Relaxed structures from a DFT study of La on Si's site in Si3N4 (P31c)

They can include metastable forms and reference structures, such as a clean host or a free molecule. Learned potentials proposed many of the starting structures, and made any amorphous part.

A periodic cell (LaN48Si35, charge +1), relaxed in r2SCAN:
84
Lattice="3.8763 -6.7139 5.6197 -7.7525 0 5.6197 -3.8763 -6.7139 -5.6197" pbc="T T T"
N -3.901 -6.725 -3.972
N -2.63 -8.768 -2.577
N -6.348 -6.694 -2.581
N -2.69 -4.551 -2.587
N -1.6 -11.11 -1.325
N -5.083 -9.228 -1.295
N -8.799 -6.428 -1.267
N -1.076 -6.361 -1.286
N -5.587 -4.457 -1.267
N -1.22 -2.618 -1.289
Si -3.523 -8.43 -1.079
Si -5.511 -6.183 -1.128
Si -2.605 -5.584 -1.125
N -3.888 -6.713 -1.05
Si -1.47 -9.98 0
Si -6.197 -9.584 -0.038
Si -7.981 -7.263 0.015
Si -0.264 -7.195 0.002
Si -5.314 -3.278 -0.018
Si -2.336 -2.903 0.022
N -2.722 -8.968 0.224
N -6.319 -6.75 0.277
N -2.73 -4.577 0.258
N -1.202 -10.883 1.538
N -5.625 -9.058 1.53
N -8.838 -6.993 1.499
N -0.862 -6.802 1.509
N -5.061 -4.027 1.526
N -1.732 -2.265 1.505
Si 0.299 -11.768 1.613
Si -10.339 -7.839 1.628
Si -1.659 -0.545 1.633
Si -5.563 -7.345 1.74
Si -3.589 -4.958 1.73
N -4.034 -6.579 2.302
N -3.981 -11.278 2.456
N -7.772 -4.493 2.463
N 0.051 -4.286 2.52
La -0.338 -8.763 2.736
Si -0.165 -5.927 2.72
Si -4.134 -12.942 2.829
Si -2.443 -10.682 2.8
Si -5.277 -10.189 2.777
Si -8.059 -6.176 2.796
Si -6.223 -3.797 2.78
Si 1.645 -3.715 2.828
Si -9.081 -3.459 2.799
Si -1.335 -3.311 2.816
N -6.552 -11.34 3.009
N 1.439 -6.651 2.985
N -2.587 -4.481 3.02
N -6.624 -2.124 3
N -2.616 -9.038 3.105
N -6.489 -6.776 3.059
N -3.915 -6.686 3.861
N -5.098 -9.337 4.302
Si -3.571 -8.521 4.324
N -0.988 -6.395 4.277
Si -2.498 -5.538 4.346
N -5.595 -4.382 4.298
Si -6.451 -12.312 4.442
Si -5.609 -6.102 4.354
Si 2.26 -6.102 4.427
Si -7.481 -1.702 4.45
N -0.046 -8.931 5.268
N -3.902 -2.23 5.287
N -7.798 -8.932 5.469
Si -6.212 -9.602 5.6
Si -0.226 -7.207 5.629
Si -5.253 -3.258 5.594
N -6.543 -11.297 5.833
N -2.705 -8.79 5.801
N -6.273 -6.75 5.756
N 1.409 -6.694 5.816
N -2.689 -4.599 5.768
N -6.55 -2.128 5.822
N -1.039 -7.07 7.149
N -3.866 -6.688 7.116
N -5.031 -4.064 7.124
N -5.588 -9.009 7.159
Si -2.588 -7.839 7.231
Si -5.482 -7.241 7.19
Si -3.571 -4.987 7.216
N -3.888 -6.723 10.05

A periodic cell (LaN48Si35, charge +3), relaxed in r2SCAN:
84
Lattice="3.8763 -6.7139 5.6197 -7.7525 0 5.6197 -3.8763 -6.7139 -5.6197" pbc="T T T"
N -3.898 -6.77 -3.958
N -6.401 -6.689 -2.614
N -2.623 -4.551 -2.604
N -2.599 -8.764 -2.432
N -3.959 -6.594 -1.364
N -1.661 -11.163 -1.271
N -8.835 -6.383 -1.253
N -1.001 -6.373 -1.319
N -5.638 -4.4 -1.281
N -1.204 -2.615 -1.285
N -5.064 -9.305 -1.249
Si -3.702 -8.289 -1.186
Si -5.624 -6.102 -1.197
Si -2.525 -5.595 -1.156
Si -0.809 -10.409 -0.046
Si -6.251 -9.636 -0.014
Si -8.022 -7.291 -0.017
Si -0.237 -7.137 0.028
Si -5.317 -3.313 0.043
Si -2.317 -2.903 0.023
N -6.367 -6.772 0.179
N -2.674 -4.58 0.199
N -3.237 -7.319 0.342
N -3.91 -6.795 1.346
N -5.636 -9.076 1.509
N -8.806 -7.004 1.519
N -0.865 -6.843 1.532
N -1.744 -2.311 1.548
N -1.198 -10.9 1.585
Si -5.579 -7.376 1.594
Si -3.518 -5.023 1.624
N -5.012 -4.125 1.551
Si -1.678 -0.589 1.644
Si 0.296 -11.827 1.725
Si -10.303 -7.857 1.683
N -4.012 -11.256 2.432
N -7.719 -4.491 2.448
N 0.05 -4.313 2.554
Si -4.182 -12.92 2.807
Si -2.502 -10.619 2.801
Si -5.303 -10.172 2.793
La -0.301 -8.771 2.816
Si -7.945 -6.172 2.775
Si -0.198 -5.959 2.759
Si -6.157 -3.836 2.825
Si -9.016 -3.455 2.799
Si -1.372 -3.405 2.824
Si 1.627 -3.737 2.874
N -6.585 -11.314 3.028
N -2.658 -8.969 3.033
N -6.302 -6.703 2.973
N 1.414 -6.68 2.998
N -2.591 -4.628 3.005
N -6.575 -2.156 3.045
N -5.079 -9.341 4.312
N -3.849 -6.751 4.32
N -0.982 -6.424 4.309
N -5.578 -4.428 4.349
Si -6.499 -12.328 4.407
Si -3.543 -8.466 4.365
Si -5.464 -6.161 4.389
Si 2.225 -6.2 4.437
Si -2.547 -5.639 4.414
Si -7.452 -1.727 4.482
N -0.05 -8.964 5.313
N -3.932 -2.256 5.278
N -7.837 -8.889 5.436
Si -6.175 -9.476 5.596
Si -5.267 -3.302 5.63
Si -0.248 -7.235 5.661
N -6.268 -6.805 5.746
N -6.844 -11.2 5.765
N -2.699 -8.859 5.846
N 1.403 -6.756 5.831
N -2.695 -4.614 5.797
N -6.552 -2.15 5.89
N -5.586 -9.015 7.17
Si -5.483 -7.239 7.21
N -1.073 -7.071 7.16
N -3.875 -6.712 7.238
Si -3.583 -5.015 7.233
N -5.043 -4.07 7.181
Si -2.604 -7.873 7.259
N -3.902 -6.749 10.087

A periodic cell (LaN48Si35, atomic moments summing to 0.7 μB), relaxed in r2SCAN:
84
Lattice="3.8763 -6.7139 5.6197 -7.7525 0 5.6197 -3.8763 -6.7139 -5.6197" pbc="T T T"
N -3.9 -6.725 -3.965
N -2.632 -8.773 -2.571
N -6.357 -6.676 -2.597
N -2.674 -4.55 -2.601
N -1.606 -11.114 -1.314
N -5.112 -9.239 -1.31
N -8.829 -6.429 -1.285
N -1.04 -6.373 -1.305
N -5.578 -4.447 -1.262
N -1.213 -2.598 -1.301
Si -2.578 -5.59 -1.153
Si -3.545 -8.444 -1.086
N -3.885 -6.713 -1.097
Si -5.518 -6.172 -1.146
Si -1.483 -9.979 0.012
Si -6.215 -9.598 -0.034
Si -8.013 -7.281 -0.016
Si -0.252 -7.183 0.018
Si -5.32 -3.274 0.006
Si -2.334 -2.881 0.001
N -2.757 -8.999 0.215
N -6.382 -6.761 0.203
N -2.697 -4.547 0.201
N -5.656 -9.046 1.519
N -8.813 -7 1.506
N -0.874 -6.808 1.515
N -5.024 -3.996 1.542
N -1.749 -2.276 1.51
Si 0.293 -11.762 1.616
N -1.208 -10.866 1.562
Si -10.328 -7.836 1.643
Si -5.533 -7.32 1.617
N -3.972 -6.648 1.645
Si -3.579 -4.997 1.629
Si -1.662 -0.553 1.636
N -3.992 -11.248 2.474
N -7.747 -4.483 2.467
N 0.033 -4.29 2.533
La -0.348 -8.737 2.737
Si -0.195 -5.931 2.736
Si -4.145 -12.918 2.82
Si -2.462 -10.641 2.83
Si -5.289 -10.146 2.789
Si -7.984 -6.176 2.787
Si -6.182 -3.806 2.8
Si 1.63 -3.723 2.836
Si -9.065 -3.456 2.79
Si -1.387 -3.355 2.818
N -6.559 -11.312 3.019
N -6.365 -6.721 3.003
N 1.421 -6.649 2.996
N -2.615 -4.572 2.994
N -6.594 -2.13 3.033
N -2.618 -9.003 3.16
N -5.101 -9.322 4.32
N -3.867 -6.725 4.336
N -0.99 -6.39 4.29
N -5.583 -4.405 4.318
Si -6.467 -12.297 4.438
Si -3.576 -8.455 4.395
Si -5.499 -6.145 4.382
Si 2.253 -6.107 4.429
Si -2.558 -5.597 4.385
Si -7.468 -1.696 4.458
N -0.052 -8.92 5.265
N -3.925 -2.247 5.278
N -7.812 -8.929 5.483
Si -6.218 -9.59 5.604
Si -0.233 -7.199 5.632
Si -5.264 -3.28 5.602
N -6.559 -11.288 5.834
N -6.287 -6.753 5.757
N 1.411 -6.703 5.819
N -2.68 -4.591 5.787
N -6.55 -2.126 5.838
N -2.712 -8.831 5.86
N -1.049 -7.052 7.149
N -5.043 -4.075 7.137
N -5.593 -9.004 7.164
Si -5.493 -7.23 7.199
N -3.872 -6.693 7.227
Si -3.57 -4.991 7.227
Si -2.592 -7.846 7.258
N -3.892 -6.719 10.079

A periodic cell (LaN48Si35, charge +2, atomic moments summing to 0.7 μB), relaxed in r2SCAN:
84
Lattice="3.8763 -6.7139 5.6197 -7.7525 0 5.6197 -3.8763 -6.7139 -5.6197" pbc="T T T"
N -3.897 -6.726 -3.96
N -2.627 -8.768 -2.586
N -6.34 -6.686 -2.569
N -2.684 -4.547 -2.58
N -1.641 -11.108 -1.313
N -5.063 -9.253 -1.294
N -8.8 -6.419 -1.263
N -1.074 -6.368 -1.277
N -5.567 -4.442 -1.27
N -1.231 -2.608 -1.291
Si -3.56 -8.398 -1.164
Si -5.512 -6.166 -1.115
Si -2.589 -5.57 -1.115
N -3.874 -6.712 -1.027
Si -1.395 -10.028 0.003
Si -6.202 -9.586 -0.032
Si -7.98 -7.258 0.014
Si -0.236 -7.169 0.012
Si -5.314 -3.272 -0.004
Si -2.333 -2.896 0.032
N -2.806 -9.092 0.185
N -6.317 -6.747 0.279
N -2.729 -4.57 0.266
N -1.188 -10.879 1.546
N -5.615 -9.055 1.525
N -8.835 -6.989 1.499
N -0.885 -6.847 1.51
N -5.063 -4.025 1.529
N -1.728 -2.261 1.515
Si 0.314 -11.774 1.622
Si -10.333 -7.834 1.611
Si -1.658 -0.541 1.641
Si -5.569 -7.342 1.745
Si -3.598 -4.957 1.733
N -4.035 -6.582 2.295
N -3.976 -11.273 2.457
N -7.769 -4.495 2.467
N 0.044 -4.301 2.503
Si -0.186 -5.944 2.709
Si -4.133 -12.938 2.834
Si -2.442 -10.673 2.806
Si -5.278 -10.186 2.778
La -0.286 -8.778 2.774
Si -8.057 -6.176 2.799
Si -6.222 -3.794 2.783
Si 1.634 -3.723 2.809
Si -9.069 -3.456 2.797
Si -1.341 -3.332 2.802
N -6.558 -11.331 3.01
N 1.428 -6.652 2.986
N -2.589 -4.49 3.021
N -6.632 -2.123 2.997
N -2.603 -9.024 3.076
N -6.491 -6.779 3.065
N -3.911 -6.689 3.858
N -5.097 -9.33 4.3
Si -3.561 -8.519 4.31
N -0.988 -6.4 4.277
Si -5.598 -6.099 4.349
N -5.591 -4.382 4.296
Si -6.453 -12.309 4.437
Si 2.248 -6.116 4.43
Si -2.498 -5.542 4.351
Si -7.483 -1.698 4.446
N -0.045 -8.924 5.288
N -3.898 -2.226 5.282
N -7.818 -8.918 5.457
Si -6.21 -9.592 5.597
Si -0.23 -7.196 5.645
Si -5.25 -3.258 5.588
N -6.568 -11.283 5.825
N -2.703 -8.783 5.794
N -6.266 -6.742 5.754
N 1.408 -6.69 5.825
N -2.686 -4.598 5.771
N -6.548 -2.126 5.816
N -3.872 -6.687 7.121
N -5.032 -4.062 7.124
N -5.598 -9.005 7.158
Si -2.592 -7.835 7.23
Si -5.484 -7.236 7.192
N -1.044 -7.064 7.159
Si -3.571 -4.988 7.215
N -3.895 -6.716 10.054

A periodic cell (LaN48Si35, charge -2, atomic moments summing to 0.5 μB), relaxed in r2SCAN:
84
Lattice="3.8763 -6.7139 5.6197 -7.7525 0 5.6197 -3.8763 -6.7139 -5.6197" pbc="T T T"
N -3.883 -6.746 -3.955
N -2.603 -8.854 -2.643
N -6.321 -6.706 -2.595
N -2.611 -4.652 -2.586
N -1.474 -11.169 -1.376
N -5.142 -9.261 -1.377
N -8.806 -6.401 -1.312
N -1.036 -6.397 -1.263
N -1.169 -2.618 -1.279
Si -3.556 -8.554 -1.238
N -5.391 -4.619 -1.186
N -3.815 -6.851 -1.095
Si -5.462 -6.293 -1.107
Si -2.579 -5.622 -1.122
Si -6.21 -9.58 -0.055
Si -1.346 -10.084 -0.032
N -2.799 -9.306 0.005
Si -8.056 -7.295 -0.044
Si -0.134 -7.214 -0.009
Si -2.348 -2.873 -0.031
N -6.449 -6.806 0.179
N -2.7 -4.544 0.202
N -5.579 -8.997 1.482
N -8.826 -6.997 1.497
N -0.771 -6.806 1.464
N -5.046 -3.778 1.47
N -1.691 -2.309 1.486
N -1.139 -10.86 1.556
Si -10.32 -7.857 1.616
Si -5.666 -7.244 1.643
N -4.288 -6.359 1.635
Si -3.714 -4.832 1.604
Si -1.641 -0.582 1.629
Si 0.325 -11.765 1.656
La -2.709 -7.932 1.8
N -7.755 -4.461 2.482
N -3.815 -11.146 2.566
N 0.049 -4.402 2.58
Si -6.18 -3.751 2.736
Si -4.081 -12.841 2.808
Si -5.164 -10.053 2.838
Si -8.038 -6.146 2.813
Si -0.127 -6.098 2.795
Si 1.648 -3.819 2.802
Si -9.114 -3.448 2.821
Si -1.373 -3.436 2.766
N -6.455 -11.274 2.99
Si -2.178 -10.714 2.966
N 1.488 -6.671 3.026
N -2.647 -4.583 2.968
N -6.471 -6.785 3.07
N -6.549 -2.095 3.076
N -2.205 -9.182 3.708
N -0.994 -6.355 4.309
N -5.564 -4.421 4.259
Si -6.438 -12.27 4.42
N -5.099 -9.378 4.441
N -3.826 -6.737 4.372
Si -5.468 -6.164 4.352
Si 2.311 -6.147 4.431
Si -2.55 -5.578 4.391
Si -3.601 -8.496 4.493
Si -7.45 -1.71 4.467
N 0.007 -8.875 5.257
N -3.934 -2.261 5.263
Si -1.471 -9.828 5.388
N -7.796 -8.943 5.372
Si -0.204 -7.213 5.595
Si -5.253 -3.319 5.567
Si -6.237 -9.608 5.684
N -6.567 -11.308 5.846
N -6.208 -6.773 5.763
N 1.445 -6.686 5.825
N -2.659 -4.564 5.787
N -6.526 -2.155 5.833
N -2.766 -8.785 5.978
N -1.008 -6.972 7.141
N -5.02 -4.107 7.102
N -5.608 -9.02 7.201
Si -5.475 -7.278 7.244
Si -3.524 -4.985 7.236
Si -2.545 -7.798 7.312
N -3.852 -6.671 7.292
N -3.835 -6.729 10.105

A periodic cell (LaN48Si35, charge -3), relaxed in r2SCAN:
84
Lattice="3.8763 -6.7139 5.6197 -7.7525 0 5.6197 -3.8763 -6.7139 -5.6197" pbc="T T T"
N -3.885 -6.765 -3.943
N -2.6 -8.861 -2.648
N -6.328 -6.713 -2.59
N -2.613 -4.666 -2.578
N -1.454 -11.177 -1.388
N -5.155 -9.257 -1.394
N -8.808 -6.387 -1.31
N -1.039 -6.407 -1.255
N -1.156 -2.627 -1.264
Si -3.564 -8.574 -1.248
N -5.362 -4.629 -1.183
N -3.815 -6.869 -1.087
Si -5.466 -6.297 -1.103
Si -2.584 -5.633 -1.113
Si -6.226 -9.579 -0.072
Si -8.059 -7.286 -0.051
Si -1.353 -10.107 -0.031
N -2.826 -9.372 -0.026
Si -0.147 -7.213 0.018
Si -2.339 -2.876 -0.022
N -6.461 -6.782 0.185
N -2.694 -4.547 0.205
N -5.617 -8.983 1.439
N -1.139 -10.895 1.547
N -8.827 -7.003 1.499
N -0.799 -6.801 1.483
N -5.049 -3.776 1.461
N -1.681 -2.313 1.488
Si -10.318 -7.866 1.61
Si -5.664 -7.25 1.641
N -4.284 -6.363 1.628
Si -3.719 -4.836 1.603
Si -1.646 -0.586 1.637
Si 0.32 -11.789 1.663
La -2.751 -8.001 1.772
N -7.762 -4.466 2.486
N -3.784 -11.13 2.581
N 0.054 -4.404 2.583
Si -6.183 -3.749 2.724
Si -4.09 -12.811 2.808
Si -8.039 -6.153 2.819
Si -0.135 -6.102 2.805
Si 1.657 -3.825 2.798
Si -9.119 -3.454 2.84
Si -1.375 -3.444 2.763
Si -5.041 -9.89 2.878
N -6.412 -11.237 2.984
Si -2.145 -10.711 2.973
N 1.486 -6.667 3.03
N -2.649 -4.583 2.965
N -6.561 -2.092 3.05
N -6.472 -6.787 3.072
N -2.09 -9.174 3.697
N -0.991 -6.343 4.322
N -5.577 -4.418 4.255
Si -6.43 -12.236 4.399
Si -3.644 -8.535 4.361
N -3.836 -6.728 4.372
Si -5.468 -6.167 4.359
Si 2.32 -6.151 4.43
Si -2.563 -5.587 4.389
Si -7.44 -1.702 4.453
N -5.136 -9.422 4.558
N -3.947 -2.251 5.231
N 0.029 -8.867 5.282
Si -1.468 -9.803 5.354
N -7.822 -8.945 5.417
Si -0.202 -7.205 5.604
Si -5.249 -3.318 5.56
Si -6.269 -9.626 5.749
N -6.222 -6.764 5.775
N 1.453 -6.682 5.828
N -2.67 -4.557 5.773
N -6.524 -2.155 5.823
N -6.587 -11.328 5.865
N -2.773 -8.768 5.92
N -1.012 -6.961 7.141
N -5.009 -4.096 7.099
Si -5.472 -7.271 7.248
N -5.636 -9.014 7.251
Si -2.557 -7.8 7.267
N -3.852 -6.656 7.291
Si -3.491 -4.963 7.253
N -3.825 -6.723 10.1

A periodic cell (LaN96Si71, charge -1), relaxed in r2SCAN:
168
Lattice="0 13.4278 0 11.6288 6.7139 0 -3.8763 6.7139 -11.2395" pbc="T T T"
Si 2.507 23.571 -11.225
N 5.292 13.385 -11.058
N -2.694 8.846 -11.005
N 1.271 11.345 -11.018
N -2.464 13.521 -10.979
N 1.26 15.576 -11.016
La 4.426 15.901 -11.05
N -2.633 18.003 -11.017
N 4.963 18.151 -11.016
N 1.432 20.091 -11.024
N 5.08 22.276 -11.008
N 2.709 9.339 -9.696
N -1.707 11.126 -9.736
N 2.864 13.143 -9.703
N -1.137 16.067 -9.71
N 2.189 17.805 -9.693
N -1.026 19.821 -9.708
N 6.73 19.832 -9.718
N 6.057 24.542 -9.713
Si 1.308 12.319 -9.589
Si -1.65 12.854 -9.62
Si 6.129 12.854 -9.595
N 0.003 13.441 -9.589
N 7.749 13.414 -9.612
Si 0.317 15.134 -9.591
Si 7.96 15.166 -9.624
N 6.444 15.866 -9.555
Si -2.569 19.024 -9.608
Si 5.209 19.014 -9.616
Si 2.264 19.567 -9.587
Si 4.185 21.845 -9.582
N 3.871 20.165 -9.539
N -0.011 8.954 -8.755
N 7.749 22.38 -8.747
N 3.866 15.662 -8.608
Si -1.387 9.988 -8.482
Si 7.529 20.68 -8.459
Si -0.233 7.268 -8.437
Si 1.553 9.605 -8.431
Si 3.65 13.937 -8.358
Si -2.309 16.315 -8.445
Si 2.489 16.715 -8.361
Si 6.402 23.416 -8.431
Si 5.511 16.331 -8.28
N -2.656 8.83 -8.236
N 1.214 11.299 -8.211
N 5.279 13.401 -8.183
N -2.456 13.45 -8.214
N 1.232 15.538 -8.191
N -2.672 18.003 -8.224
N 5.083 18.015 -8.178
N 1.412 20.157 -8.211
N 5.114 22.276 -8.201
N -1.039 7.027 -6.905
N 2.17 9.027 -6.899
N -1.173 10.795 -6.926
N 6.59 10.81 -6.898
N 2.819 13.703 -6.863
N -1.687 15.743 -6.915
N 2.703 17.549 -6.865
N 6.721 20.45 -6.908
Si 2.236 7.292 -6.784
Si 0.293 11.716 -6.795
Si 8.063 11.729 -6.802
N -0.016 13.421 -6.78
N 7.741 13.425 -6.796
Si -1.646 14.007 -6.801
Si 6.113 13.987 -6.763
Si 1.295 14.54 -6.766
Si 9.05 14.559 -6.818
N 6.021 15.719 -6.759
Si 4.191 18.458 -6.767
N 3.87 20.155 -6.76
Si 5.195 21.268 -6.79
N -0.002 17.914 -5.952
N 3.869 11.176 -5.928
N 7.737 17.894 -5.91
Si -0.231 6.173 -5.624
Si 2.512 10.149 -5.624
Si 5.448 10.535 -5.621
Si 3.642 12.854 -5.591
Si -1.352 16.878 -5.647
Si 9.318 17.227 -5.648
Si 1.556 17.258 -5.593
Si 7.516 19.589 -5.633
Si 6.389 16.869 -5.546
N 1.415 6.693 -5.398
N 5.093 8.848 -5.397
N 1.236 11.312 -5.409
N 8.998 11.32 -5.425
N 5.285 13.377 -5.387
N 1.202 15.565 -5.396
N 8.936 15.551 -5.414
N 5.108 18.032 -5.374
N 9.16 20.115 -5.417
N -1.158 2.63 -4.135
N -1.033 6.406 -4.092
N 2.72 9.326 -4.099
N 6.062 11.106 -4.083
N 2.833 13.112 -4.072
N 2.169 17.83 -4.07
N 9.982 17.788 -4.139
N 6.698 19.849 -4.102
Si 2.232 6.138 -3.962
N 3.864 6.717 -3.964
Si 4.189 8.412 -3.981
Si 1.3 12.297 -3.975
Si 9.065 12.3 -3.992
Si 6.116 12.843 -3.965
N -0.022 13.418 -3.981
N 7.743 13.425 -3.988
Si 0.297 15.126 -3.971
Si 8.064 15.126 -3.971
N 6.599 16.059 -4.029
Si 5.176 19.027 -3.962
Si 9.988 19.513 -4.022
N 0.006 8.935 -3.137
N 7.764 8.933 -3.11
N 3.871 15.669 -3.145
Si -0.231 7.248 -2.794
Si 7.548 7.231 -2.834
Si 1.575 9.579 -2.824
Si 9.376 9.597 -2.818
Si 6.418 9.976 -2.824
Si 3.633 13.991 -2.803
Si 5.427 16.33 -2.788
Si 2.513 16.696 -2.79
Si 10.291 16.688 -2.834
N 1.427 6.758 -2.587
N 5.124 8.826 -2.591
N 1.213 11.264 -2.604
N 8.931 11.289 -2.619
N 5.278 13.445 -2.589
N 1.251 15.513 -2.604
N 8.998 15.562 -2.601
N 5.091 18.021 -2.574
N 9.12 19.972 -2.628
N 9.949 8.83 -1.442
N 2.746 4.042 -1.261
N 6.754 7.051 -1.255
Si 10.041 7.179 -1.295
N 2.215 9.035 -1.293
N 6.609 10.803 -1.274
N 2.842 13.749 -1.267
N 10.588 13.767 -1.276
N 10.477 17.499 -1.288
Si 4.165 4.995 -1.153
N 3.873 6.711 -1.155
Si 5.176 7.83 -1.176
Si 0.333 11.684 -1.174
Si 8.094 11.834 -1.194
N 0.032 13.363 -1.187
N 7.726 13.508 -1.224
Si 6.098 14.025 -1.172
Si 9.078 14.576 -1.172
N 6.006 15.75 -1.25
Si 2.23 7.296 -1.144
Si 1.287 14.567 -1.142
N 0.061 4.566 -0.516
N 3.856 11.202 -0.329
N 7.754 17.862 -0.322
Si 1.446 3.847 -0.048
Si 7.521 6.088 -0.007
Si 2.517 10.149 -0.007
Si 5.411 10.582 -0.008
Si 11.416 12.809 -0.038
Si 3.645 12.894 -0.001
Si 9.34 17.229 -0.003

A periodic cell (LaN96Si71, charge +1), relaxed in r2SCAN:
168
Lattice="0 13.4278 0 11.6288 6.7139 0 -3.8763 6.7139 -11.2395" pbc="T T T"
La 4.327 15.896 -11.173
Si -1.387 16.838 -11.229
Si 2.507 23.577 -11.237
Si -2.293 10.462 -11.098
N 5.286 13.431 -11.054
Si 7.363 19.363 -11.081
N -2.519 8.761 -11.005
N 1.262 11.344 -11.027
N -2.546 13.155 -11.043
N 1.263 15.571 -11.024
N -2.649 18.005 -11.001
N 4.984 18.177 -11.007
N 1.402 20.086 -11.035
N 5.098 22.26 -11.009
N 7.637 17.622 -10.772
N 6.865 16.449 -9.811
N 2.72 9.365 -9.702
N -1.517 11.069 -9.659
N 2.868 13.161 -9.713
N -1.144 16.037 -9.702
N 2.204 17.808 -9.719
N -1.031 19.822 -9.704
N 6.064 24.548 -9.722
Si 1.311 12.316 -9.588
Si -1.636 12.788 -9.582
Si 6.129 12.848 -9.62
N -0.011 13.438 -9.598
N 7.734 13.476 -9.612
Si 0.331 15.129 -9.594
Si 8.135 15.171 -9.64
Si -2.574 19.034 -9.599
Si 5.11 19.091 -9.601
Si 2.224 19.572 -9.594
N 6.615 19.932 -9.646
Si 4.183 21.872 -9.578
N 3.808 20.206 -9.546
N 0.04 8.917 -8.708
N 4.005 15.717 -8.732
N 7.755 22.392 -8.74
Si -0.221 7.237 -8.412
Si 1.591 9.607 -8.414
Si -1.291 9.952 -8.386
Si 3.688 13.985 -8.402
Si -2.305 16.323 -8.436
Si 5.653 16.515 -8.416
Si 2.555 16.725 -8.396
Si 7.514 20.712 -8.414
Si 6.402 23.424 -8.427
N -2.593 8.808 -8.21
N 1.232 11.299 -8.202
N -2.469 13.435 -8.225
N 5.323 13.463 -8.232
N 1.317 15.521 -8.23
N -2.678 18.013 -8.222
N 5.086 18.097 -8.183
N 1.409 20.116 -8.19
N 5.117 22.279 -8.194
N -1.03 6.999 -6.884
N 2.202 9.019 -6.89
N -1.135 10.788 -6.873
N 6.586 10.819 -6.899
N 2.874 13.749 -6.895
N -1.675 15.732 -6.922
N 6.139 15.77 -6.925
N 2.735 17.515 -6.873
N 6.73 20.47 -6.871
Si 2.24 7.284 -6.778
Si 0.327 11.72 -6.777
Si 8.064 11.724 -6.793
N 0.009 13.423 -6.793
N 7.756 13.423 -6.796
Si -1.629 13.996 -6.802
Si 6.143 14.019 -6.803
Si 1.328 14.542 -6.783
Si 9.077 14.535 -6.785
N 3.874 20.15 -6.752
Si 5.192 21.274 -6.775
Si 4.192 18.46 -6.749
N 0.01 17.895 -5.95
N 3.876 11.186 -5.924
N 7.768 17.901 -5.917
Si -1.343 16.863 -5.651
Si -0.22 6.149 -5.61
Si 2.529 10.141 -5.607
Si 5.445 10.534 -5.622
Si 3.662 12.872 -5.614
Si 6.428 16.871 -5.589
Si 1.57 17.238 -5.604
Si 9.338 17.222 -5.618
Si 7.532 19.59 -5.617
N 1.421 6.682 -5.392
N 5.083 8.851 -5.387
N 1.256 11.303 -5.397
N 8.999 11.296 -5.421
N 5.304 13.422 -5.42
N 1.214 15.548 -5.404
N 8.949 15.545 -5.399
N 5.126 18.008 -5.383
N 9.182 20.104 -5.413
N -1.033 6.37 -4.08
N 2.705 9.307 -4.076
N 6.061 11.115 -4.092
N 2.843 13.112 -4.094
N -1.158 16.035 -4.138
N 6.591 16.038 -4.065
N 2.176 17.812 -4.072
N 9.98 17.771 -4.103
N 6.704 19.823 -4.088
Si 2.234 6.119 -3.969
N 3.864 6.702 -3.958
Si 4.178 8.401 -3.978
Si 1.32 12.277 -3.966
Si 9.062 12.278 -3.993
Si 6.122 12.855 -3.988
N -0.007 13.397 -3.973
N 7.753 13.411 -3.99
Si 0.301 15.104 -3.986
Si 8.071 15.109 -3.963
Si 5.174 19.008 -3.963
Si 10.001 19.5 -4.008
N -0.009 8.878 -3.07
N 7.751 8.927 -3.073
N 3.85 15.665 -3.107
Si -0.249 7.183 -2.762
Si 7.54 7.216 -2.826
Si 1.56 9.54 -2.791
Si 9.371 9.578 -2.832
Si 6.395 9.979 -2.833
Si 3.643 13.97 -2.821
Si 5.419 16.317 -2.803
Si 2.487 16.688 -2.783
Si 10.292 16.661 -2.811
N 1.399 6.679 -2.58
N 5.106 8.824 -2.588
N 1.218 11.235 -2.593
N 8.937 11.27 -2.609
N 5.289 13.454 -2.608
N 1.225 15.515 -2.596
N 9.017 15.508 -2.58
N 5.041 18.003 -2.573
N 9.129 19.989 -2.622
N 9.964 8.859 -1.424
N 6.731 7.039 -1.255
Si 10.05 7.196 -1.295
N 6.598 10.807 -1.277
N 2.842 13.695 -1.304
N 6.011 15.752 -1.262
N 10.475 17.494 -1.281
N 2.631 4.091 -1.237
Si 5.144 7.821 -1.181
N 2.142 8.96 -1.23
Si 0.33 11.672 -1.171
Si 8.083 11.839 -1.2
N 0.033 13.359 -1.177
N 7.707 13.497 -1.214
N 10.563 13.567 -1.233
Si 6.084 14.026 -1.176
Si 1.319 14.521 -1.179
Si 4.137 4.995 -1.145
N 3.831 6.7 -1.138
Si 2.167 7.208 -1.132
Si 9.082 14.522 -1.148
N 3.827 11.177 -0.329
N 7.762 17.863 -0.328
Si 7.518 6.085 -0.012
Si 5.387 10.583 -0.017
Si 3.625 12.873 -0.007
Si 9.342 17.216 -0.007
